Computed properties of Mg8SbAs3N2 (Amm2)

Mg8SbAs3N2 was modelled from Mg4Bi2N (I4/mmm) by replacing Bi by Sb, then replacing 75% of the Sb by As in an ordered pattern.

Structure relaxed by r2SCAN in the program VASP. Also run on that structure: the hybrid HSE06 (VASP). Relaxed separately: PBEsol (VASP) and the machine-learned potential PET-OMAD-S.

Computing times, on virtual CPUs of a shared Intel Xeon server
Method | k-points | One run
r2SCAN (VASP) | 6×6×6 | not given
r2SCAN (GPAW) | 6×6×6 | 16 min on 8 CPUs
PBEsol (VASP) | 6×6×6 | not given
r2SCAN+D4 (VASP) | 6×6×6 | not given
HSE06 (VASP) | 6×6×6 | not given
PET-OMAD-S | n/a | under 1 s on 1 CPU
One run is the wall time to compute the 14-atom cell from scratch, at fixed geometry with those k-points, plus any analysis of its bands, orbitals and charges, which differs between methods. HSE06 (VASP) takes its exact exchange from every second k-point along each axis.

HSE06 tends to make a metal's bands too wide and its moments too large, so a GGA is often nearer to measurement. The density of states is a broadened average over interpolated bands, and can be 20% or more from the value at the Fermi level itself.

The crystal is orthorhombic (Amm2). Its primitive cell in POSCAR format:
Mg8SbAs3N2
1.0
4.1794 4.1794 0
4.1838 -4.1838 0
-2.0897 -2.0897 -6.9634
N Mg As Sb
2 8 3 1
Direct
0.9986 0 0.9972
0.5013 0.5 0.0025
0.7553 0.2543 0.0058
0.2505 0.7457 0.0058
0.7553 0.7457 0.0058
0.2505 0.2543 0.0058
0.8417 0 0.6834
0.3424 0.5 0.6847
0.6603 0.5 0.3206
0.1502 0 0.3005
0.6459 0 0.2918
0.147 0.5 0.2941
0.8539 0.5 0.7077
0.3471 0 0.6943

At 0 K, PET-OMAD-S finds it unstable, with imaginary vibration at the zone centre (down to 97i cm⁻¹). Its r2SCAN energy of mixing from Mg4Sb2N and Mg4As2N in the I4/mmm structure is +14 meV/atom.

Property | r2SCAN | HSE06 | PBEsol | PET-OMAD-S
Formation energy (eV/atom) | −0.693 | n/a | −0.595 | −0.593
Volume per atom (Å³) | 17.39 | n/a | 17.39 | 17.49
Density of states within 0.4 eV of E_F (states/eV per atom) | 0.43 | 0.36 | 0.43 | n/a

It has no band gap in r2SCAN, and the states at the Fermi level are mainly As p and Sb p. It has none in HSE06 either.